Computed properties of Mg3HgO4 (C2/m)

Mg3HgO4 was built from Mg3ZnO4 (C2/m; itself made from MgO by substitution) by replacing Zn by Hg.

r2SCAN: meta-GGA DFT (VASP), gave the structure
HSE06: hybrid DFT (VASP), at the r2SCAN geometry

Computing times, on virtual CPUs of a shared Intel Xeon server
Method | k-points | One run
r2SCAN (VASP) | 10×10×6 | 4 min on 4 CPUs
mBJ (VASP) | 10×10×6 | 7 min on 1 CPU
TM (VASP) | 10×10×6 | 21 min on 6 CPUs
DD-r2SCANH (VASP) | 5×5×3 | 6.7 min on 8 CPUs
HSE06 (VASP) | 5×5×3 | 6.3 min on 8 CPUs
RPA@r2SCAN (VASP) | n/a | 54 min on 16 CPUs
One run is the wall time to compute the 8-atom cell from scratch, at fixed geometry with those k-points, plus any analysis of its bands, orbitals and charges, which differs between methods. One run of DD-r2SCANH (VASP) leaves out the run for its permittivity. The RPA's time for a cell covers about twenty starts of its program, on the primitive cell and several k-meshes, which count as one run.

Spin-orbit coupling is left out of the gap, though the crystal holds Hg. A mobility here is the drift mobility that phonons alone allow, with no impurities, defects or alloy disorder; a Hall mobility can be 0.6 to 2 times that. It is from the Boltzmann equation at the r2SCAN geometry, with bands fitted to a separate HSE06 run and spin–orbit coupling added. The phonons and couplings are PBEsol's, as the program for them takes no meta-GGA. The phonons are adjusted to match the speeds of sound and zone-centre vibrations of r2SCAN (VASP), and PBEsol's permittivity is lowered by a rule tuned to measured ones. In tests with r2SCAN the mobility was 0.7 to 1.2 times the highest measured one for the purest crystals (Si, Ge, GaAs and InP). Across 33 crystals this ratio was typically 1.3, as it was with PBEsol, and between 0.8 and 5 in four cases out of five. A change of under about 10% can be numerical.

The crystal is monoclinic (C2/m). Its primitive cell in POSCAR format:
Mg3HgO4
1.0
5.1862 -1.5443 -0.0512
5.1862 1.5443 -0.0512
-0.9954 0 5.3408
O Mg Hg
4 3 1
Direct
0.1274 0.1274 0.395
0.6448 0.6448 0.8496
0.8726 0.8726 0.605
0.3552 0.3552 0.1504
0.5 0.5 0.5
0.7474 0.7474 0.2523
0.2526 0.2526 0.7477
0 0 0

Method | Band gap (eV) | Formation energy (eV/atom) | Volume per atom (Å³) | Electron mobility at 300 K (mean over directions), in cm²/(V s)
r2SCAN | 1.46 | −2.223 | 10.67 | 162
HSE06 | 2.34 | n/a | n/a | n/a

In r2SCAN the gap is indirect; the valence edge is mainly O p and Hg d; the conduction edge is mainly Hg s, O p and O s. The hybrid DD-r2SCANH in the program VASP disagrees on the band gap, giving 3.10 eV.

At 0 K, r2SCAN finds no imaginary vibration at the zone centre. The RPA's numerical error is about 5 meV per atom in a crystal with a clear gap and 15 in one without, or at times three times that, so it doesn't resolve smaller differences. In RPA@r2SCAN (VASP), at the r2SCAN geometry, this crystal's formation energy from the elements is −2.253 eV/atom.